Relaxed structures: TiPtSi2

Films of TiPtSi2 with (100) faces were cut to different thicknesses. Each has the bulk's composition, and bare surfaces. Indices refer to the conventional cell of the ordered crystal (Pmn21). The in-plane lattice was held at the bulk's, and all atoms relaxed.

The (100) surface of TiPtSi2 (Pmn21), 3.6 Å film, relaxed in PBE (Quantum ESPRESSO):
8
Lattice="5.517 0 0 0 6.3068 0 0 0 14.7841" pbc="T T F"
Ti 4.137 4.353 6.439
Si 5.217 0.314 6.586
Si 2.069 2.803 6.6
Pt 1.488 5.143 7.02
Pt 4.029 1.989 7.764
Si 0.3 3.467 8.198
Si 3.448 5.957 8.184
Ti 1.38 1.2 8.345

The (100) surface of TiPtSi2 (Pmn21), 5.4 Å film, relaxed in PBE (Quantum ESPRESSO):
12
Lattice="5.517 0 0 0 6.3068 0 0 0 16.5682" pbc="T T F"
Si 4.968 0.405 6.366
Ti 4.211 4.347 6.541
Si 2.233 2.704 6.683
Pt 1.5 5.13 6.713
Ti 1.139 1.045 8.284
Pt 4.069 2.046 8.284
Si 0.506 3.62 8.284
Si 3.429 5.958 8.284
Si 2.233 2.704 9.885
Pt 1.5 5.13 9.855
Ti 4.211 4.347 10.028
Si 4.968 0.405 10.203

The (100) surface of TiPtSi2 (Pmn21), 7.1 Å film, relaxed in PBE (Quantum ESPRESSO):
16
Lattice="5.517 0 0 0 6.3068 0 0 0 18.3524" pbc="T T F"
Ti 4.961 4.113 6.366
Si 1.026 0.884 6.485
Si 2.596 2.667 6.879
Pt 1.911 4.996 6.963
Si 3.987 6.005 7.507
Pt 4.721 1.936 7.79
Si 0.787 3.629 8.585
Ti 2.039 0.997 9
Ti 3.478 4.151 9.352
Si 4.73 0.476 9.767
Pt 0.796 5.09 10.562
Si 1.53 2.852 10.845
Pt 3.606 1.842 11.389
Si 2.921 5.82 11.473
Si 4.491 4.037 11.867
Ti 0.556 0.959 11.987
